Orthorhombic Zr3Ni4BiAsSb2 from first principles

This crystal was derived from Zr3Ni4Bi2Sb2 (I-42m) by replacing 50% of the Bi by As in an ordered pattern.

Method
VASP relaxed the cell in HSE06, with PBE PAW potentials (Ni, As, Zr_sv, Sb_GW, Bi_d), a 450 eV cutoff, Gaussian smearing of 0.02 eV, 25% exact exchange screened at 0.2 1/Å, and energies, forces and stresses corrected to twice the k-points along each axis by r2SCAN's change. A copy was also relaxed with r2SCAN (VASP).

Computing times, on virtual CPUs of a shared AMD EPYC server
Method | k-points | One run
HSE06 (VASP) | 3×3×3 | 25 min on 16 CPUs
r2SCAN (VASP) | 6×6×6 | 4.6 min on 16 CPUs
mBJ (VASP) | 6×6×6 | 21 min on 4 CPUs
r2SCAN0 (VASP) | 3×3×3 | 12 min on 16 CPUs
One run is the wall time to compute the 11-atom cell from scratch, at fixed geometry with those k-points, plus any analysis of its bands, orbitals and charges, which differs between methods. Semilocal runs correct the energies, forces and stresses of HSE06 (VASP) for a coarse k-mesh, and a single run's time leaves them out.

The properties listed below are for a state with no moment on Ni. Spin-orbit coupling is left out of the properties listed below, though the crystal holds Bi and Sb. The HSE06 k-mesh is coarse, which can put its gap about 0.05 eV off.

Structure
{"space_group": "I222 (No. 23)", "abc_angstrom": [5.97, 6.099, 11.803], "angles": [90, 90, 90], "sites": [["Ni", "8k", 0.2491, 0.266, 0.3732], ["Zr", "2a", 0, 0, 0], ["Zr", "4j", 0.5, 0, 0.246], ["Sb", "4i", 0, 0, 0.2622], ["As", "2b", 0.5, 0, 0], ["Bi", "2d", 0, 0.5, 0]]}

Stability
At 0 K, the machine-learned potential SevenNet-0 finds no imaginary vibration at the zone centre. Its HSE06 energy of mixing from Zr3Ni4Bi2Sb2 and Zr3Ni4As2Sb2 in the I-42m structure is +11 meV/atom.

Properties
Property | Method and value
Band gap (eV) | HSE06 gives 0.70, r2SCAN gives 0.62
Formation energy (eV/atom) | HSE06 gives −0.742, r2SCAN gives −0.667
Volume per atom (Å³) | HSE06 gives 19.54, r2SCAN gives 19.79

In HSE06 the gap is indirect. r2SCAN0 typically makes a semiconductor's gap 0.7 eV too wide. The hybrid r2SCAN0 in the program VASP disagrees on the band gap, giving 1.34 eV. GAM in the program VASP disagrees on the formation energy, giving −0.238 eV/atom.